Relaxed structures: BaFI

Films of BaFI with (100) faces were cut to different thicknesses. Each has the bulk's composition, and bare surfaces. The in-plane lattice was held at the bulk's, and all atoms relaxed.

BaFI (P4/nmm), relaxed in AM05 (SIESTA):
{"group": "P4/nmm", "origin": 2, "cell": {"a": 4.638, "c": 8.076}, "sites": [["Ba", "2c", 0.25, 0.25, 0.8303], ["F", "2a", 0.25, 0.75, 0], ["I", "2c", 0.25, 0.25, 0.3491]]}

The (100) surface of BaFI (P4/nmm), 6.9 Å film, relaxed in AM05 (SIESTA):
9
Lattice="4.6386 0 0 0 8.0739 0 0 0 17.6127" pbc="T T F"
I 2.319 5.284 6.305
F 0 0.249 6.691
Ba 2.319 1.233 6.661
I 0 2.883 8.806
Ba 0 6.452 8.806
F 2.319 7.979 8.806
F 0 0.249 10.922
Ba 2.319 1.233 10.952
I 2.319 5.284 11.308

The (100) surface of BaFI (P4/nmm), 9.2 Å film, relaxed in AM05 (SIESTA):
12
Lattice="4.6386 0 0 0 8.0739 0 0 0 19.9191" pbc="T T F"
I 2.319 5.187 6.268
F 0 0.474 6.615
Ba 2.319 1.596 6.775
Ba 0 6.719 8.567
F 2.319 0.026 8.777
I 0 2.86 9.018
I 2.319 5.214 10.901
F 0 8.048 11.142
Ba 2.319 1.355 11.352
Ba 0 6.478 13.144
F 2.319 7.6 13.305
I 0 2.887 13.651

The (100) surface of BaFI (P4/nmm), 11.5 Å film, relaxed in AM05 (SIESTA):
15
Lattice="4.6386 0 0 0 8.0739 0 0 0 22.2255" pbc="T T F"
I 2.319 5.097 6.242
F 0 0.38 6.638
Ba 2.319 1.496 6.731
Ba 0 6.551 8.604
F 2.319 7.983 8.708
I 0 2.859 8.982
Ba 2.319 1.088 11.113
I 2.319 5.361 11.113
F 0 7.96 11.113
I 0 2.859 13.243
F 2.319 7.983 13.517
Ba 0 6.551 13.621
Ba 2.319 1.496 15.495
F 0 0.38 15.587
I 2.319 5.097 15.983

The (100) surface of BaFI (P4/nmm), 13.8 Å film, relaxed in PBEsol (GPAW):
18
Lattice="4.6154 0 0 0 7.9033 0 0 0 24.5318" pbc="T T F"
I 2.308 5.122 6.287
F 0 0.46 6.648
Ba 2.308 1.562 6.74
Ba 0 6.54 8.642
F 2.308 0.041 8.771
I 0 2.914 8.971
F 0 7.902 11.04
I 2.308 5.215 11.093
Ba 2.308 1.311 11.16
I 0 2.688 13.439
Ba 0 6.592 13.372
F 2.308 0.001 13.491
I 2.308 4.99 15.561
F 0 7.862 15.761
Ba 2.308 1.363 15.89
Ba 0 6.341 17.792
F 2.308 7.443 17.884
I 0 2.781 18.245

The (100) surface of BaFI (P4/nmm), 13.8 Å film, relaxed in AM05 (SIESTA):
18
Lattice="4.6386 0 0 0 8.0739 0 0 0 24.5318" pbc="T T F"
I 2.319 5.228 6.247
F 0 0.507 6.638
Ba 2.319 1.62 6.743
Ba 0 6.7 8.6
F 2.319 0.053 8.741
I 0 2.986 8.978
F 0 0.006 11.032
I 2.319 5.368 11.078
Ba 2.319 1.316 11.161
Ba 0 6.758 13.37
I 0 2.706 13.454
F 2.319 8.068 13.499
I 2.319 5.088 15.554
F 0 8.021 15.791
Ba 2.319 1.374 15.932
Ba 0 6.454 17.789
F 2.319 7.567 17.894
I 0 2.846 18.285
